W3Zr2Si4 (C2/m)

This crystal was modelled from W3Ge2Si4 (C2/m; itself made from WSi2 by substitution) by replacing Ge by Zr.

How was it computed?
VASP relaxed the cell in r2SCAN, with PBE PAW potentials (Si, Zr_sv, W_sv), a 500 eV cutoff, Gaussian smearing of 0.1 eV. That geometry also served for PBE (GPAW). A copy was also relaxed with PBEsol (Quantum ESPRESSO) and the machine-learned potential MACE-MPA-0.

Computing times, on virtual CPUs of a shared server
Method | k-points | One run
r2SCAN (VASP) | 7×7×7 | not given
r2SCAN (GPAW) | 7×7×7 | 5.3 min on 8 CPUs
PBEsol (Quantum ESPRESSO) | 7×7×7 | not given
PBE (GPAW) | 7×7×7 | 4 min on 4 CPUs
MACE-MPA-0 | n/a | under 1 s on 1 CPU
One run is the wall time to compute the 9-atom cell from scratch, at fixed geometry with those k-points, plus any analysis of its bands, orbitals and charges, which differs between methods.

The density of states is a broadened average over interpolated bands, and can be 20% or more from the value at the Fermi level itself.

What does the calculation predict?
Property | r2SCAN | PBEsol | MACE-MPA-0 | PBE
Formation energy (eV/atom) | −0.001 | −0.108 | −0.025 | n/a
Volume per atom (Å³) | 15.84 | 15.57 | 15.77 | n/a
Density of states within 0.4 eV of E_F (states/eV per atom) | 0.48 | 0.53 | n/a | 0.53

It has no band gap in r2SCAN, and the states at the Fermi level are mainly W d and Zr d.

What is known of its stability?
At 0 K, MACE-MPA-0 finds it unstable against strain.

Where are the atoms?
The crystal is monoclinic (C2/m). Its primitive cell in POSCAR format:
W3Zr2Si4
1.0
6.4225 -2.3343 -0.3683
6.4225 2.3343 -0.3683
-1.1485 0 4.8215
Si Zr W
4 2 3
Direct
0.5606 0.5606 0.3009
0.4394 0.4394 0.6991
0.1172 0.1172 0.0474
0.8828 0.8828 0.9526
0.2161 0.2161 0.6156
0.7839 0.7839 0.3844
0.6475 0.6475 0.8399
0.3525 0.3525 0.1601
0 0 0.5